Relaxed structures: HfZr2TiO8

Biaxial strain was applied to HfZr2TiO8 in the (100) plane. Positive strain is tensile. The atoms and the rest of the lattice relaxed, so that the only stress is the imposed one.

HfZr2TiO8 (P-42m), relaxed in optPBE-vdW (VASP):
{"group": "P-42m", "cell": {"a": 5.112, "c": 5.099}, "sites": [["Hf", "1c", 0, 0, 0.5], ["O", "4n", 0.2053, 0.2053, 0.2086], ["O", "4n", 0.288, 0.288, 0.7115], ["Ti", "1b", 0.5, 0.5, 0.5], ["Zr", "2e", 0, 0.5, 0]]}

HfZr2TiO8 (P-42m), -1% biaxial strain in the (100) plane, relaxed in r2SCAN (our DFT code):
{"group": "P222", "cell": {"a": 5.012, "b": 5.02, "c": 5.111}, "sites": [["Hf", "1f", 0.5, 0, 0.5], ["O", "4u", 0.2105, 0.2085, 0.2963], ["O", "4u", 0.286, 0.2851, 0.7928], ["Ti", "1e", 0.5, 0.5, 0], ["Zr", "1a", 0, 0, 0], ["Zr", "1g", 0, 0.5, 0.5]]}

HfZr2TiO8 (P-42m), -1% biaxial strain in the (100) plane, relaxed in PBEsol (our DFT code):
{"group": "P222", "cell": {"a": 4.992, "b": 4.998, "c": 5.087}, "sites": [["Hf", "1f", 0.5, 0, 0.5], ["O", "4u", 0.2106, 0.2093, 0.2946], ["O", "4u", 0.2857, 0.2845, 0.7911], ["Ti", "1e", 0.5, 0.5, 0], ["Zr", "1a", 0, 0, 0], ["Zr", "1g", 0, 0.5, 0.5]]}

HfZr2TiO8 (P-42m), -1% biaxial strain in the (100) plane, relaxed in optPBE-vdW (VASP):
{"group": "P222", "cell": {"a": 5.048, "b": 5.061, "c": 5.155}, "sites": [["Hf", "1f", 0.5, 0, 0.5], ["O", "4u", 0.2113, 0.208, 0.2973], ["O", "4u", 0.285, 0.2847, 0.7933], ["Ti", "1e", 0.5, 0.5, 0], ["Zr", "1a", 0, 0, 0], ["Zr", "1g", 0, 0.5, 0.5]]}

HfZr2TiO8 (P-42m), -0.5% biaxial strain in the (100) plane, relaxed in r2SCAN (our DFT code):
{"group": "P222", "cell": {"a": 5.037, "b": 5.045, "c": 5.09}, "sites": [["Hf", "1f", 0.5, 0, 0.5], ["O", "4u", 0.2092, 0.2072, 0.2951], ["O", "4u", 0.2876, 0.2866, 0.7904], ["Ti", "1e", 0.5, 0.5, 0], ["Zr", "1a", 0, 0, 0], ["Zr", "1g", 0, 0.5, 0.5]]}

HfZr2TiO8 (P-42m), -0.5% biaxial strain in the (100) plane, relaxed in PBEsol (our DFT code):
{"group": "P222", "cell": {"a": 5.017, "b": 5.023, "c": 5.067}, "sites": [["Hf", "1f", 0.5, 0, 0.5], ["O", "4u", 0.2094, 0.2082, 0.2937], ["O", "4u", 0.2872, 0.2858, 0.7891], ["Ti", "1e", 0.5, 0.5, 0], ["Zr", "1a", 0, 0, 0], ["Zr", "1g", 0, 0.5, 0.5]]}

HfZr2TiO8 (P-42m), -0.5% biaxial strain in the (100) plane, relaxed in optPBE-vdW (VASP):
{"group": "P222", "cell": {"a": 5.073, "b": 5.086, "c": 5.132}, "sites": [["Hf", "1f", 0.5, 0, 0.5], ["O", "4u", 0.2099, 0.2066, 0.296], ["O", "4u", 0.2868, 0.2864, 0.7906], ["Ti", "1e", 0.5, 0.5, 0], ["Zr", "1a", 0, 0, 0], ["Zr", "1g", 0, 0.5, 0.5]]}

HfZr2TiO8 (P-42m), +0.5% biaxial strain in the (100) plane, relaxed in r2SCAN (our DFT code):
{"group": "P222", "cell": {"a": 5.052, "b": 5.088, "c": 5.096}, "sites": [["Hf", "1e", 0.5, 0.5, 0], ["O", "4u", 0.2141, 0.2908, 0.7105], ["O", "4u", 0.293, 0.2069, 0.2049], ["Ti", "1g", 0, 0.5, 0.5], ["Zr", "1a", 0, 0, 0], ["Zr", "1f", 0.5, 0, 0.5]]}

HfZr2TiO8 (P-42m), +0.5% biaxial strain in the (100) plane, relaxed in PBEsol (our DFT code):
{"group": "P222", "cell": {"a": 5.03, "b": 5.068, "c": 5.073}, "sites": [["Hf", "1e", 0.5, 0.5, 0], ["O", "4u", 0.2149, 0.2902, 0.7116], ["O", "4u", 0.2921, 0.2072, 0.2061], ["Ti", "1g", 0, 0.5, 0.5], ["Zr", "1a", 0, 0, 0], ["Zr", "1f", 0.5, 0, 0.5]]}

HfZr2TiO8 (P-42m), +0.5% biaxial strain in the (100) plane, relaxed in optPBE-vdW (VASP):
{"group": "P222", "cell": {"a": 5.093, "b": 5.124, "c": 5.138}, "sites": [["Hf", "1e", 0.5, 0.5, 0], ["O", "4u", 0.2142, 0.2899, 0.7103], ["O", "4u", 0.2937, 0.2077, 0.204], ["Ti", "1g", 0, 0.5, 0.5], ["Zr", "1a", 0, 0, 0], ["Zr", "1f", 0.5, 0, 0.5]]}

HfZr2TiO8 (P-42m), +1% biaxial strain in the (100) plane, relaxed in r2SCAN (our DFT code):
{"group": "P222", "cell": {"a": 5.034, "b": 5.113, "c": 5.121}, "sites": [["Hf", "1e", 0.5, 0.5, 0], ["O", "4u", 0.2162, 0.2923, 0.7091], ["O", "4u", 0.2921, 0.2058, 0.2038], ["Ti", "1g", 0, 0.5, 0.5], ["Zr", "1a", 0, 0, 0], ["Zr", "1f", 0.5, 0, 0.5]]}

HfZr2TiO8 (P-42m), +1% biaxial strain in the (100) plane, relaxed in PBEsol (our DFT code):
{"group": "P222", "cell": {"a": 5.013, "b": 5.093, "c": 5.098}, "sites": [["Hf", "1e", 0.5, 0.5, 0], ["O", "4u", 0.2168, 0.2916, 0.7103], ["O", "4u", 0.2913, 0.2061, 0.2051], ["Ti", "1g", 0, 0.5, 0.5], ["Zr", "1a", 0, 0, 0], ["Zr", "1f", 0.5, 0, 0.5]]}

HfZr2TiO8 (P-42m), +1% biaxial strain in the (100) plane, relaxed in optPBE-vdW (VASP):
{"group": "P222", "cell": {"a": 5.075, "b": 5.15, "c": 5.163}, "sites": [["Hf", "1e", 0.5, 0.5, 0], ["O", "4u", 0.2165, 0.2914, 0.7087], ["O", "4u", 0.2926, 0.2067, 0.2028], ["Ti", "1g", 0, 0.5, 0.5], ["Zr", "1a", 0, 0, 0], ["Zr", "1f", 0.5, 0, 0.5]]}

HfZr2TiO8 (P-42m), +1% biaxial strain in the (100) plane, other dimensions held, relaxed in r2SCAN (our DFT code):
{"group": "P222", "cell": {"a": 5.071, "b": 5.113, "c": 5.121}, "sites": [["Hf", "1e", 0.5, 0.5, 0], ["O", "4u", 0.2142, 0.2916, 0.7096], ["O", "4u", 0.2936, 0.2059, 0.2037], ["Ti", "1g", 0, 0.5, 0.5], ["Zr", "1a", 0, 0, 0], ["Zr", "1f", 0.5, 0, 0.5]]}

HfZr2TiO8 (P-42m), +1% biaxial strain in the (100) plane, other dimensions held, relaxed in PBEsol (our DFT code):
{"group": "P222", "cell": {"a": 5.048, "b": 5.093, "c": 5.098}, "sites": [["Hf", "1e", 0.5, 0.5, 0], ["O", "4u", 0.2149, 0.291, 0.7107], ["O", "4u", 0.2927, 0.2061, 0.2049], ["Ti", "1g", 0, 0.5, 0.5], ["Zr", "1a", 0, 0, 0], ["Zr", "1f", 0.5, 0, 0.5]]}

HfZr2TiO8 (P-42m), +1% biaxial strain in the (100) plane, other dimensions held, relaxed in optPBE-vdW (VASP):
{"group": "P222", "cell": {"a": 5.112, "b": 5.15, "c": 5.163}, "sites": [["Hf", "1e", 0.5, 0.5, 0], ["O", "4u", 0.2143, 0.2905, 0.7092], ["O", "4u", 0.2941, 0.2068, 0.2028], ["Ti", "1g", 0, 0.5, 0.5], ["Zr", "1a", 0, 0, 0], ["Zr", "1f", 0.5, 0, 0.5]]}
